Relaxed structures: ZrS2

One point defect at a time was put into a sheet of strained ZrS2: Zr vacancy; S-on-Zr antisite; S vacancy. The perfect cell has 36 atoms. Its lattice was held, and the atoms relaxed.

A sheet of ZrS2, under -0.75% of biaxial strain in its plane, relaxed in PBEsol (Quantum ESPRESSO):
36
Lattice="0 12.4909 0 -10.8175 -6.2455 0 0 0 15.9186" pbc="T T F"
S -9.015 -5.205 6.498
S -7.212 -2.082 6.498
S -3.606 -2.082 6.498
S -9.015 1.041 6.498
S -5.409 1.041 6.498
S -1.803 1.041 6.498
S -7.212 4.164 6.498
S -3.606 4.164 6.498
S 0 4.164 6.498
S -5.409 7.286 6.498
S -1.803 7.286 6.498
S 0 10.409 6.498
Zr -9.015 -3.123 7.959
Zr -5.409 -3.123 7.959
Zr -7.212 0 7.959
Zr -3.606 0 7.959
Zr 0 0 7.959
Zr -9.015 3.123 7.959
Zr -5.409 3.123 7.959
Zr -1.803 3.123 7.959
Zr -7.212 6.245 7.959
Zr -3.606 6.245 7.959
Zr 0 6.245 7.959
Zr -1.803 9.368 7.959
S -7.212 -4.164 9.421
S -9.015 -1.041 9.421
S -5.409 -1.041 9.421
S -1.803 -1.041 9.421
S -7.212 2.082 9.421
S -3.606 2.082 9.421
S 0 2.082 9.421
S -9.015 5.205 9.421
S -5.409 5.205 9.421
S -1.803 5.205 9.421
S -3.606 8.327 9.421
S 0 8.327 9.421

A neutral Zr vacancy in a sheet of ZrS2, under -0.75% of biaxial strain in its plane, 36-atom cell, spin-polarized, relaxed in PBEsol (Quantum ESPRESSO):
35
Lattice="0 12.4909 0 -10.8175 -6.2455 0 0 0 15.9186" pbc="T T F"
S -7.206 -2.079 6.488
S -3.619 -2.09 6.487
S -9.015 1.035 6.488
S -5.414 1.044 6.488
S -7.198 4.156 6.487
S -3.611 4.166 6.488
S 0 4.179 6.487
S -5.404 7.29 6.488
S -1.802 7.28 6.488
S -9.075 -5.239 6.622
S -1.743 1.006 6.622
S 0 10.479 6.622
Zr -9.026 -3.143 7.959
Zr -5.409 -3.123 7.959
Zr -7.212 0 7.959
Zr -3.582 0 7.959
Zr -9.026 3.143 7.959
Zr -5.409 3.123 7.959
Zr -1.791 3.102 7.959
Zr -7.235 6.245 7.959
Zr -3.606 6.245 7.959
Zr 0 6.245 7.959
Zr -1.791 9.389 7.959
S -1.743 -1.006 9.296
S 0 2.012 9.296
S -9.075 5.239 9.296
S -7.198 -4.156 9.432
S -9.015 -1.035 9.431
S -5.414 -1.044 9.431
S -7.206 2.079 9.431
S -3.619 2.09 9.432
S -5.404 5.201 9.431
S -1.802 5.211 9.431
S -3.611 8.325 9.431
S 0 8.312 9.432

A neutral S-on-Zr antisite in a sheet of ZrS2, under -0.75% of biaxial strain in its plane, 36-atom cell, relaxed in PBEsol (Quantum ESPRESSO):
36
Lattice="0 12.4909 0 -10.8175 -6.2455 0 0 0 15.9186" pbc="T T F"
S -7.31 -2.143 6.473
S -3.597 -2.067 6.548
S -5.319 1 6.473
S -9.037 1.153 6.473
S -3.528 4.102 6.473
S -0.01 4.144 6.548
S -7.242 4.178 6.548
S -5.519 7.246 6.473
S -1.801 7.398 6.473
S -9.182 -5.292 6.571
S -1.656 0.953 6.571
S -0.01 10.594 6.571
S -0.01 0.003 7.568
Zr -7.222 0.003 7.812
Zr -3.616 6.249 7.812
Zr -5.463 -3.145 7.889
Zr -5.375 3.101 7.889
Zr -0.01 6.299 7.889
Zr -9.087 -3.086 8.124
Zr -3.614 -0.067 8.124
Zr -8.965 3.163 8.124
Zr -1.751 3.159 8.124
Zr -7.224 6.179 8.124
Zr -1.873 9.408 8.124
S -7.206 -4.151 9.448
S -5.508 -1.074 9.391
S -9.011 -0.942 9.391
S -7.146 2.026 9.391
S -3.632 2.094 9.448
S -5.33 5.172 9.391
S -1.827 5.303 9.391
S -3.692 8.271 9.391
S -0.01 8.312 9.448
S -1.81 -1.036 9.454
S -0.01 2.081 9.454
S -9.028 5.21 9.454

A neutral S vacancy in a sheet of ZrS2, under -0.75% of biaxial strain in its plane, 36-atom cell, spin-polarized, relaxed in PBEsol (Quantum ESPRESSO):
35
Lattice="0 12.4909 0 -10.8175 -6.2455 0 0 0 15.9186" pbc="T T F"
S -3.669 -2.118 6.431
S -5.409 1.041 6.364
S -9.015 1.114 6.431
S -3.543 4.127 6.431
S -1.803 7.286 6.364
S -10.717 -2.112 6.53
S -7.312 -2.112 6.53
S -1.727 0.969 6.53
S -7.188 4.265 6.53
S -5.485 7.215 6.53
S -0.024 10.511 6.53
Zr -5.447 -3.145 7.938
Zr -3.692 -0.03 7.884
Zr -7.194 0.09 7.884
Zr -5.34 3.063 7.884
Zr -1.765 3.101 7.938
Zr -9.015 3.167 7.938
Zr -3.519 6.216 7.884
Zr -0.018 6.335 7.884
Zr -1.872 9.308 7.884
Zr -9.015 -2.827 8.209
Zr -0.256 -0.148 8.209
Zr -6.956 6.098 8.209
S -10.76 -4.197 9.409
S -7.269 -4.197 9.409
S -5.425 -1.034 9.385
S -7.198 2.092 9.385
S -3.604 2.064 9.385
S -1.787 5.211 9.385
S -9.015 5.271 9.409
S -3.608 8.31 9.385
S -0.014 8.338 9.385
S -1.965 -1.134 9.519
S -9.015 -0.854 9.519
S -5.247 5.111 9.519
